Relaxed structures: In3PAsSb

Films of In3PAsSb with (010) faces were cut to different thicknesses. Each has the bulk's composition, and bare surfaces. Indices refer to the conventional cell of the ordered crystal (Imm2). On the tetragonal axes of the simpler crystal in which P and As aren't told apart, (010) is of the type {100}. The in-plane lattice was held at the bulk's, and all atoms relaxed.

The (010) surface of In3PAsSb (Imm2), 4.4 Å film, relaxed in PBEsol (GPAW):
12
Lattice="4.3515 0 0 0 18.4007 0 0 0 15.1819" pbc="T T F"
Sb 0 10.632 5.508
As 0 4.132 6.392
In 2.176 9.408 6.699
P 0 16.734 6.868
In 2.176 3.274 7.598
In 0 6.422 7.581
In 0 12.475 7.584
In 2.176 15.622 7.601
P 2.176 7.534 8.314
In 0 0.208 8.483
As 2.176 13.332 8.79
Sb 2.176 1.431 9.674

The (010) surface of In3PAsSb (Imm2), 6.5 Å film, relaxed in PBEsol (GPAW):
18
Lattice="4.3515 0 0 0 18.4007 0 0 0 17.3638" pbc="T T F"
Sb 0 10.738 6.101
As 0 4.82 6.268
P 0 16.764 6.378
In 2.176 3.482 6.872
In 2.176 9.267 6.935
In 2.176 15.536 6.928
Sb 2.176 1.317 8.682
In 0 5.977 8.682
P 2.176 7.424 8.682
In 0 11.984 8.682
As 2.176 13.556 8.682
In 0 17.934 8.682
In 2.176 9.267 10.429
In 2.176 15.536 10.436
In 2.176 3.482 10.492
P 0 16.764 10.986
As 0 4.82 11.096
Sb 0 10.738 11.263

The (010) surface of In3PAsSb (Imm2), 8.7 Å film, relaxed in PBEsol (GPAW):
24
Lattice="4.3515 0 0 0 18.4007 0 0 0 19.5457" pbc="T T F"
Sb 0 10.516 6.144
P 0 16.735 6.218
As 0 5.026 6.349
In 2.176 15.593 6.928
In 2.176 3.695 6.968
In 2.176 9.226 7.262
In 0 18.122 8.354
In 0 12.101 8.48
Sb 2.176 1.445 8.605
As 2.176 13.625 8.642
In 0 6.062 8.786
P 2.176 7.459 9.046
P 0 16.659 10.5
In 2.176 15.263 10.759
As 0 4.424 10.904
Sb 0 10.646 10.941
In 2.176 2.901 11.066
In 2.176 8.922 11.191
In 0 0.025 12.284
In 0 6.393 12.618
In 0 12.895 12.578
As 2.176 14.226 13.196
P 2.176 7.535 13.328
Sb 2.176 1.315 13.402
